Crystal record: Ag2Ga2GeO6 (C2/m)

Ag2Ga2GeO6 was modelled from Ag2In2GeO6 (C2/m) by replacing In by Ga.

Method
Structure relaxed by HSE06 in our DFT code. Relaxed separately: r2SCAN (our DFT code) and the machine-learned potential MACE-MPA-0+D3(BJ).

Computing times, on virtual CPUs of a shared AMD EPYC server
Method | k-points | One run
HSE06 (our DFT code) | 6×6×4 | 47 s on 4 CPUs
r2SCAN (our DFT code) | 6×6×4 | 48 s on 1 CPU
SCAN (VASP) | 6×6×4 | not given
B3LYP (our DFT code) | 4×4×3 | 76 s on 1 CPU
MACE-MPA-0+D3(BJ) | n/a | under 1 s on 1 CPU
One run is the wall time to compute the 11-atom cell from scratch, at fixed geometry with those k-points, plus any analysis of its bands, orbitals and charges, which differs between methods. Semilocal runs correct the energies, forces and stresses of B3LYP (our DFT code) for a coarse k-mesh, and a single run's time leaves them out.

Structure
The crystal is monoclinic (C2/m). Its primitive cell in POSCAR format:
Ag2Ga2GeO6
1.0
2.5423 -4.4126 -0.0897
2.5423 4.4126 -0.0897
-1.1204 0 6.2717
O Ge Ag Ga
6 1 2 2
Direct
0.3552 0.3552 0.6528
0.6448 0.6448 0.3472
0.9512 0.2775 0.3384
0.0488 0.7225 0.6616
0.7225 0.0488 0.6616
0.2775 0.9512 0.3384
0 0 0.5
0.8343 0.1657 0
0.1657 0.8343 0
0.6624 0.3376 0.5
0.3376 0.6624 0.5

Ga has 6 O at 1.96 to 2.01 Å; Ge has 6 O at 1.86 to 1.93 Å.

Stability
At 0 K, HSE06 finds no imaginary vibration at the zone centre.

Properties
Property | Method and value
Band gap (eV) | HSE06 gives 2.43, r2SCAN gives 1.43
Formation energy (eV/atom) | HSE06 gives −1.369, r2SCAN gives −1.478, MACE-MPA-0+D3(BJ) gives −1.483
Volume per atom (Å³) | HSE06 gives 12.71, r2SCAN gives 12.64, MACE-MPA-0+D3(BJ) gives 13.01
Bulk modulus (GPa) | MACE-MPA-0+D3(BJ) gives 111
Harmonic-mean electron mass (m_e) | r2SCAN gives 0.401
Harmonic-mean hole mass (m_e) | r2SCAN gives 1.85

In HSE06 the gap is indirect.